Relaxed structures: ThS2

Films of ThS2 were cut with (110), (111) or (311) faces. Each has the bulk's composition, and bare surfaces. The in-plane lattice was held at the bulk's, and all atoms relaxed.

ThS2 (Fm-3m), relaxed in HSE06 (our DFT code):
{"group": "Fm-3m", "cell": {"a": 6.655}, "sites": [["S", "8c", 0.25, 0.25, 0.25], ["Th", "4a", 0, 0, 0]]}

ThS2 (Fm-3m), relaxed in PBEsol+SOC (our DFT code):
{"group": "Fm-3m", "cell": {"a": 6.59}, "sites": [["S", "8c", 0.25, 0.25, 0.25], ["Th", "4a", 0, 0, 0]]}

The (110) surface of ThS2 (Fm-3m), 11.7 Å film, relaxed in HSE06 (our DFT code):
15
Lattice="4.7059 0 0 0 6.6552 0 0 0 22.3228" pbc="T T F"
S 0 1.715 6.403
S 0 4.941 6.403
Th 2.353 3.328 6.74
Th 0 0 8.662
S 2.353 1.632 8.847
S 2.353 5.023 8.847
S 0 1.654 11.161
Th 2.353 3.328 11.161
S 0 5.001 11.161
S 2.353 1.632 13.476
S 2.353 5.023 13.476
Th 0 0 13.661
Th 2.353 3.328 15.583
S 0 1.715 15.92
S 0 4.941 15.92

The (110) surface of ThS2 (Fm-3m), 11.7 Å film, relaxed in PBEsol (VASP):
15
Lattice="4.6632 0 0 0 6.5948 0 0 0 22.3228" pbc="T T F"
S 0 1.693 6.442
S 0 4.901 6.442
Th 2.332 3.297 6.766
Th 0 0 8.697
S 2.332 1.617 8.871
S 2.332 4.978 8.871
S 0 1.635 11.161
Th 2.332 3.297 11.161
S 0 4.96 11.161
S 2.332 1.617 13.452
S 2.332 4.978 13.452
Th 0 0 13.626
Th 2.332 3.297 15.556
S 0 1.693 15.88
S 0 4.901 15.88

The (110) surface of ThS2 (Fm-3m), 11.7 Å film, relaxed in r2SCAN (our DFT code):
15
Lattice="4.723 0 0 0 6.6793 0 0 0 22.3228" pbc="T T F"
S 0 1.719 6.384
S 0 4.961 6.384
Th 2.361 3.34 6.714
Th 0 0 8.658
S 2.361 1.641 8.835
S 2.361 5.038 8.835
S 0 1.66 11.161
Th 2.361 3.34 11.161
S 0 5.019 11.161
S 2.361 1.641 13.488
S 2.361 5.038 13.488
Th 0 0 13.665
Th 2.361 3.34 15.609
S 0 1.719 15.938
S 0 4.961 15.938

The (110) surface of ThS2 (Fm-3m), 11.7 Å film, relaxed in PBEsol+SOC (our DFT code):
15
Lattice="4.6601 0 0 0 6.5904 0 0 0 22.3228" pbc="T T F"
S 0 1.693 6.448
S 0 4.897 6.448
Th 2.33 3.295 6.771
Th 0 0 8.7
S 2.33 1.615 8.873
S 2.33 4.976 8.873
S 0 1.635 11.161
Th 2.33 3.295 11.161
S 0 4.956 11.161
S 2.33 1.615 13.449
S 2.33 4.976 13.449
Th 0 0 13.623
Th 2.33 3.295 15.552
S 0 1.693 15.875
S 0 4.897 15.875

The (111) surface of ThS2 (Fm-3m), 11.4 Å film, relaxed in HSE06 (our DFT code):
9
Lattice="4.7059 0 0 -2.353 4.0755 0 0 0 22.5151" pbc="T T F"
S 0 0 6.405
Th 0 2.717 7.47
S 2.353 1.358 8.403
S 0 2.717 10.295
Th 2.353 1.358 11.258
S 0 0 12.22
S 2.353 1.358 14.112
Th 0 0 15.045
S 0 2.717 16.11

The (111) surface of ThS2 (Fm-3m), 11.4 Å film, relaxed in PBEsol (VASP):
9
Lattice="4.6632 0 0 -2.3316 4.0385 0 0 0 22.5151" pbc="T T F"
S 0 0 6.444
Th 0 2.692 7.5
S 2.332 1.346 8.423
S 0 2.692 10.304
Th 2.332 1.346 11.258
S 0 0 12.211
S 2.332 1.346 14.092
Th 0 0 15.015
S 0 2.692 16.071

The (111) surface of ThS2 (Fm-3m), 11.4 Å film, relaxed in r2SCAN (our DFT code):
9
Lattice="4.723 0 0 -2.3615 4.0902 0 0 0 22.5151" pbc="T T F"
S 0 0 6.378
Th 0 2.727 7.452
S 2.362 1.363 8.39
S 0 2.727 10.291
Th 2.362 1.363 11.258
S 0 0 12.224
S 2.362 1.363 14.126
Th 0 0 15.063
S 0 2.727 16.137

The (111) surface of ThS2 (Fm-3m), 11.4 Å film, relaxed in PBEsol+SOC (our DFT code):
9
Lattice="4.6601 0 0 -2.3301 4.0358 0 0 0 22.5151" pbc="T T F"
S 0 0 6.452
Th 0 2.691 7.506
S 2.33 1.345 8.426
S 0 2.691 10.306
Th 2.33 1.345 11.258
S 0 0 12.209
S 2.33 1.345 14.089
Th 0 0 15.01
S 0 2.691 16.063

The (311) surface of ThS2 (Fm-3m), 11.9 Å film, relaxed in HSE06 (our DFT code):
18
Lattice="8.1509 0 0 -1.3585 4.5056 0 0 0 23.932" pbc="T T F"
S 0.314 2.552 6.474
S 5.269 4.046 7.296
Th 2.614 3.246 7.449
S 3.963 1.195 8.507
Th 6.842 2.063 8.643
S 1.315 2.854 9.764
S 0.026 0.008 10.303
Th 2.686 0.81 11.207
S 5.407 1.63 11.272
S 2.744 3.285 12.66
Th 5.465 4.105 12.725
S 1.332 0.402 13.628
S 6.836 2.061 14.168
Th 1.308 2.852 15.289
S 4.188 3.72 15.425
Th 5.537 1.67 16.483
S 2.882 0.869 16.636
S -0.314 2.363 17.458

The (311) surface of ThS2 (Fm-3m), 11.9 Å film, relaxed in PBEsol (VASP):
18
Lattice="8.0769 0 0 -1.3462 4.4647 0 0 0 23.932" pbc="T T F"
S 0.286 2.522 6.522
S 5.225 4.011 7.334
Th 2.592 3.217 7.475
S 3.933 1.186 8.556
Th 6.769 2.041 8.69
S 1.293 2.825 9.773
S 0.025 0.007 10.318
Th 2.662 0.802 11.201
S 5.364 1.617 11.285
S 2.713 3.253 12.647
Th 5.415 4.068 12.731
S 1.322 0.398 13.614
S 6.784 2.045 14.159
Th 1.307 2.83 15.242
S 4.144 3.685 15.376
Th 5.484 1.654 16.457
S 2.851 0.86 16.598
S -0.286 2.349 17.41

The (311) surface of ThS2 (Fm-3m), 11.9 Å film, relaxed in r2SCAN (our DFT code):
18
Lattice="8.1805 0 0 -1.3634 4.5219 0 0 0 23.932" pbc="T T F"
S 0.311 2.56 6.464
S 5.295 4.063 7.288
Th 2.633 3.26 7.416
S 3.973 1.198 8.478
Th 6.869 2.071 8.642
S 1.337 2.87 9.748
S 0.029 0.009 10.305
Th 2.697 0.813 11.197
S 5.425 1.636 11.266
S 2.755 3.297 12.666
Th 5.483 4.12 12.735
S 1.335 0.402 13.627
S 6.843 2.063 14.184
Th 1.311 2.862 15.29
S 4.208 3.735 15.454
Th 5.548 1.673 16.516
S 2.886 0.87 16.644
S -0.311 2.373 17.468

The (311) surface of ThS2 (Fm-3m), 11.9 Å film, relaxed in PBEsol+SOC (our DFT code):
18
Lattice="8.0716 0 0 -1.3453 4.4617 0 0 0 23.932" pbc="T T F"
S 0.286 2.52 6.529
S 5.219 4.007 7.341
Th 2.59 3.215 7.479
S 3.929 1.185 8.557
Th 6.764 2.04 8.694
S 1.293 2.823 9.777
S 0.025 0.007 10.319
Th 2.66 0.802 11.203
S 5.36 1.616 11.285
S 2.712 3.251 12.647
Th 5.412 4.065 12.729
S 1.321 0.398 13.613
S 6.779 2.044 14.155
Th 1.307 2.828 15.238
S 4.142 3.683 15.375
Th 5.482 1.653 16.453
S 2.853 0.86 16.591
S -0.286 2.347 17.403
